Relaxed structures: TaRu3IrCo3

One point defect at a time was put into TaRu3IrCo3: Ta-on-Co antisite (next to 2 Co, 2 Ir, 6 Ru and 2 Ta); Co vacancy (next to 4 Co, 4 Ir and 4 Ru); Ir vacancy. The perfect cell has 32 atoms. Its lattice was held, and the atoms relaxed.

TaRu3IrCo3 (P-4m2), relaxed in r2SCAN:
{"group": "P-4m2", "cell": {"a": 3.682, "c": 7.584}, "sites": [["Co", "1c", 0.5, 0.5, 0.5], ["Co", "2g", 0, 0.5, 0.2605], ["Ir", "1d", 0, 0, 0.5], ["Ru", "1b", 0.5, 0.5, 0], ["Ru", "2g", 0, 0.5, 0.734], ["Ta", "1a", 0, 0, 0]]}

TaRu3IrCo3 (P-4m2), relaxed in PBEsol:
{"group": "P-4m2", "cell": {"a": 3.67, "c": 7.548}, "sites": [["Co", "1c", 0.5, 0.5, 0.5], ["Co", "2g", 0, 0.5, 0.2603], ["Ir", "1d", 0, 0, 0.5], ["Ru", "1b", 0.5, 0.5, 0], ["Ru", "2g", 0, 0.5, 0.7347], ["Ta", "1a", 0, 0, 0]]}

TaRu3IrCo3 (P-4m2), relaxed in r2SCAN+rVV10:
{"group": "P-4m2", "cell": {"a": 3.672, "c": 7.562}, "sites": [["Co", "1c", 0.5, 0.5, 0.5], ["Co", "2g", 0, 0.5, 0.2606], ["Ir", "1d", 0, 0, 0.5], ["Ru", "1b", 0.5, 0.5, 0], ["Ru", "2g", 0, 0.5, 0.7341], ["Ta", "1a", 0, 0, 0]]}

A neutral Ta-on-Co antisite (next to 2 Co, 2 Ir, 6 Ru and 2 Ta) in TaRu3IrCo3 (P-4m2), 32-atom cell, relaxed in r2SCAN:
32
Lattice="0 7.3635 0 -7.3635 0 0 3.6817 3.6817 7.5845" pbc="T T T"
Co -3.682 1.841 1.955
Ru -5.486 3.742 2.014
Ru -1.878 3.742 2.014
Co -3.682 5.523 1.984
Co 0 5.523 2.001
Ru -5.486 7.303 2.014
Ru -1.878 7.303 2.014
Ta 0 1.841 2.064
Ir -3.682 3.698 3.797
Ir 0 3.719 3.823
Co -1.807 5.523 3.817
Co 1.807 5.523 3.817
Ir -3.682 7.348 3.797
Ir 0 7.326 3.823
Co -5.463 9.204 3.818
Co -1.9 9.204 3.818
Ru 0 9.204 5.547
Co -1.838 3.672 5.605
Co 1.838 3.672 5.605
Ru -3.682 5.523 5.564
Ru 0 5.523 5.649
Co -1.838 7.373 5.605
Co 1.838 7.373 5.605
Ru -3.682 9.204 5.568
Ru -1.912 5.523 7.534
Ru 1.912 5.523 7.534
Ta -3.682 7.483 7.509
Ta -3.682 10.926 7.509
Ta 0 3.753 7.57
Ta 0 7.293 7.57
Ru -1.78 9.204 7.573
Ru 1.78 9.204 7.573

A neutral Ta-on-Co antisite (next to 2 Co, 2 Ir, 6 Ru and 2 Ta) in TaRu3IrCo3 (P-4m2), 32-atom cell, relaxed in PBEsol:
32
Lattice="0 7.3391 0 -7.3391 0 0 3.6696 3.6696 7.5475" pbc="T T T"
Co -3.67 1.835 1.951
Ta 0 1.835 2.044
Ru -5.469 3.728 2
Ru -1.87 3.728 2
Co -3.67 5.504 1.973
Co 0 5.504 1.982
Ru -5.469 7.28 2
Ru -1.87 7.28 2
Ir -3.67 3.682 3.779
Ir 0 3.708 3.803
Co -1.809 5.504 3.798
Co 1.809 5.504 3.798
Ir -3.67 7.327 3.779
Ir 0 7.3 3.803
Co -5.455 9.174 3.798
Co -1.884 9.174 3.798
Ru -3.67 5.504 5.549
Ru -3.67 9.174 5.546
Ru 0 9.174 5.525
Co -1.831 3.664 5.579
Co 1.831 3.664 5.579
Ru 0 5.504 5.616
Co -1.831 7.345 5.579
Co 1.831 7.345 5.579
Ta 0 3.722 7.535
Ru -1.886 5.504 7.5
Ru 1.886 5.504 7.5
Ta 0 7.286 7.535
Ta -3.67 7.441 7.472
Ru -1.786 9.174 7.538
Ru 1.786 9.174 7.538
Ta -3.67 10.907 7.472

A neutral Ta-on-Co antisite (next to 2 Co, 2 Ir, 6 Ru and 2 Ta) in TaRu3IrCo3 (P-4m2), 32-atom cell, relaxed in r2SCAN+rVV10:
32
Lattice="0 7.3436 0 -7.3436 0 0 3.6718 3.6718 7.562" pbc="T T T"
Co -3.672 1.836 1.951
Ru -5.471 3.732 2.007
Ru -1.872 3.732 2.007
Co -3.672 5.508 1.978
Co 0 5.508 1.993
Ru -5.471 7.284 2.007
Ru -1.872 7.284 2.007
Ta 0 1.836 2.057
Ir -3.672 3.687 3.786
Ir 0 3.711 3.812
Co -1.804 5.508 3.807
Co 1.804 5.508 3.807
Ir -3.672 7.329 3.786
Ir 0 7.305 3.812
Co -5.449 9.18 3.806
Co -1.894 9.18 3.806
Ru -3.672 5.508 5.549
Ru 0 9.18 5.531
Co -1.833 3.663 5.588
Co 1.833 3.663 5.588
Ru 0 5.508 5.631
Co -1.833 7.352 5.588
Co 1.833 7.352 5.588
Ru -3.672 9.18 5.554
Ta 0 3.738 7.548
Ru -1.902 5.508 7.513
Ru 1.902 5.508 7.513
Ta 0 7.278 7.548
Ta -3.672 7.458 7.487
Ta -3.672 10.901 7.487
Ru -1.778 9.18 7.551
Ru 1.778 9.18 7.551

A neutral Co vacancy (next to 4 Co, 4 Ir and 4 Ru) in TaRu3IrCo3 (P-4m2), 32-atom cell, relaxed in r2SCAN:
{"group": "I-4m2", "cell": {"a": 7.363, "c": 15.169}, "sites": [["Co", "2d", 0, 0.5, 0.75], ["Co", "4e", 0, 0, 0.2514], ["Co", "8i", 0, 0.2458, 0.3696], ["Co", "8i", 0, 0.2488, 0.8721], ["Ir", "8h", 0.2481, 0.2519, 0.75], ["Ru", "2a", 0, 0, 0], ["Ru", "2b", 0, 0, 0.5], ["Ru", "4f", 0, 0.5, 0.0027], ["Ru", "8i", 0, 0.252, 0.6311], ["Ru", "8i", 0, 0.2581, 0.1377], ["Ta", "8g", 0.2492, 0.2492, 0]]}

A neutral Co vacancy (next to 4 Co, 4 Ir and 4 Ru) in TaRu3IrCo3 (P-4m2), 32-atom cell, relaxed in PBEsol:
{"group": "I-4m2", "cell": {"a": 7.339, "c": 15.095}, "sites": [["Co", "2d", 0, 0.5, 0.75], ["Co", "4e", 0, 0, 0.2513], ["Co", "8i", 0, 0.246, 0.3696], ["Co", "8i", 0, 0.2488, 0.8718], ["Ir", "8h", 0.2482, 0.2518, 0.75], ["Ru", "2a", 0, 0, 0], ["Ru", "2b", 0, 0, 0.5], ["Ru", "4f", 0, 0.5, 0.0026], ["Ru", "8i", 0, 0.252, 0.6309], ["Ru", "8i", 0, 0.258, 0.1371], ["Ta", "8g", 0.2491, 0.2491, 0]]}

A neutral Co vacancy (next to 4 Co, 4 Ir and 4 Ru) in TaRu3IrCo3 (P-4m2), 32-atom cell, relaxed in r2SCAN+rVV10:
{"group": "I-4m2", "cell": {"a": 7.344, "c": 15.124}, "sites": [["Co", "2d", 0, 0.5, 0.75], ["Co", "4e", 0, 0, 0.2513], ["Co", "8i", 0, 0.2458, 0.3694], ["Co", "8i", 0, 0.2487, 0.8719], ["Ir", "8h", 0.2482, 0.2518, 0.75], ["Ru", "2a", 0, 0, 0], ["Ru", "2b", 0, 0, 0.5], ["Ru", "4f", 0, 0.5, 0.0026], ["Ru", "8i", 0, 0.2521, 0.6311], ["Ru", "8i", 0, 0.2585, 0.1376], ["Ta", "8g", 0.2492, 0.2492, 0]]}

A neutral Ir vacancy in TaRu3IrCo3 (P-4m2), 32-atom cell, relaxed in r2SCAN:
{"group": "I-4m2", "cell": {"a": 7.363, "c": 15.169}, "sites": [["Co", "8g", 0.2496, 0.2496, 0.5], ["Co", "8i", 0, 0.2478, 0.3792], ["Co", "8i", 0, 0.2522, 0.881], ["Ir", "2b", 0, 0, 0.5], ["Ir", "4f", 0, 0.5, 0.0002], ["Ru", "8h", 0.2496, 0.2504, 0.75], ["Ru", "8i", 0, 0.239, 0.1119], ["Ru", "8i", 0, 0.2488, 0.6171], ["Ta", "2c", 0, 0.5, 0.25], ["Ta", "2d", 0, 0.5, 0.75], ["Ta", "4e", 0, 0, 0.2475]]}

A neutral Ir vacancy in TaRu3IrCo3 (P-4m2), 32-atom cell, relaxed in PBEsol:
{"group": "I-4m2", "cell": {"a": 7.339, "c": 15.095}, "sites": [["Co", "8h", 0.2496, 0.2504, 0.25], ["Co", "8i", 0, 0.2478, 0.631], ["Co", "8i", 0, 0.2516, 0.1296], ["Ir", "2c", 0, 0.5, 0.25], ["Ir", "4e", 0, 0, 0.2499], ["Ru", "8g", 0.2497, 0.2497, 0.5], ["Ru", "8i", 0, 0.2512, 0.3675], ["Ru", "8i", 0, 0.2603, 0.8626], ["Ta", "2a", 0, 0, 0], ["Ta", "2b", 0, 0, 0.5], ["Ta", "4f", 0, 0.5, 0.5024]]}

A neutral Ir vacancy in TaRu3IrCo3 (P-4m2), 32-atom cell, relaxed in r2SCAN+rVV10:
{"group": "I-4m2", "cell": {"a": 7.344, "c": 15.124}, "sites": [["Co", "8g", 0.2497, 0.2497, 0.5], ["Co", "8i", 0, 0.2482, 0.3793], ["Co", "8i", 0, 0.252, 0.8813], ["Ir", "2b", 0, 0, 0.5], ["Ir", "4f", 0, 0.5, 0.0003], ["Ru", "8h", 0.2497, 0.2503, 0.75], ["Ru", "8i", 0, 0.2383, 0.1117], ["Ru", "8i", 0, 0.2486, 0.6172], ["Ta", "2c", 0, 0.5, 0.25], ["Ta", "2d", 0, 0.5, 0.75], ["Ta", "4e", 0, 0, 0.2476]]}
